Crystal record: CaAuAgSiGe (C2221)

CaAuAgSiGe was built from CaAuCuGe2 (I-4m2) by replacing Cu by Ag, then replacing 50% of the Ge by Si in an ordered pattern.

Method
r2SCAN: meta-GGA DFT (our DFT code), gave the structure
PBEsol: plane-wave DFT (our DFT code), relaxed for itself
PET-MAD-S 1.6: machine-learned potential, relaxed for itself
vdW-DF2: plane-wave DFT (VASP), relaxed for itself

Computing times, on virtual CPUs of a shared Intel Xeon server
Method | k-points | One run
r2SCAN (our DFT code) | 8×8×7 | 4.8 min on 2 CPUs
PBEsol (our DFT code) | 8×8×7 | 3.9 min on 2 CPUs
vdW-DF2 (VASP) | 8×8×7 | not given
r2SCAN+D3(BJ) (our DFT code) | 8×8×7 | 3.5 min on 2 CPUs
HSE06 (our DFT code) | 8×8×7 | 4 min on 16 CPUs
PET-MAD-S 1.6 | n/a | under 1 s on 1 CPU
One run is the wall time to compute the 10-atom cell from scratch, at fixed geometry with those k-points, plus any analysis of its bands, orbitals and charges, which differs between methods.

vdW-DF2 is the second nonlocal van der Waals functional, made for molecules. The density of states is a broadened average over interpolated bands, and can be 20% or more from the value at the Fermi level itself.

Structure
data_CaAuAgSiGe
_symmetry_space_group_name_H-M 'C2221'
_symmetry_Int_Tables_number 20
_cell_length_a 6.117
_cell_length_b 10.491
_cell_length_c 6.101
_cell_angle_alpha 90
_cell_angle_beta 90
_cell_angle_gamma 90
loop_
_atom_site_label
_atom_site_fract_x
_atom_site_fract_y
_atom_site_fract_z
Ca1 0 0.7499 0.25
Ag1 0.7511 0 0
Si1 0 0.367 0.25
Ge1 0 0.1432 0.25
Au1 0.2636 0 0

Properties
Property | Method and value
Formation energy (eV/atom) | r2SCAN gives −0.410, PBEsol gives −0.442, PET-MAD-S 1.6 gives −0.399, vdW-DF2 gives −0.277
Volume per atom (Å³) | r2SCAN gives 19.58, PBEsol gives 19.15, PET-MAD-S 1.6 gives 19.58, vdW-DF2 gives 22.28
Bulk modulus (GPa) | PET-MAD-S 1.6 gives 84
Density of states within 0.4 eV of E_F (states/eV per atom) | r2SCAN gives 0.28, PBEsol gives 0.30, vdW-DF2 gives 0.35

It has no band gap in r2SCAN. It has none in HSE06 either.

Stability
At 0 K, r2SCAN finds no imaginary vibration at the zone centre.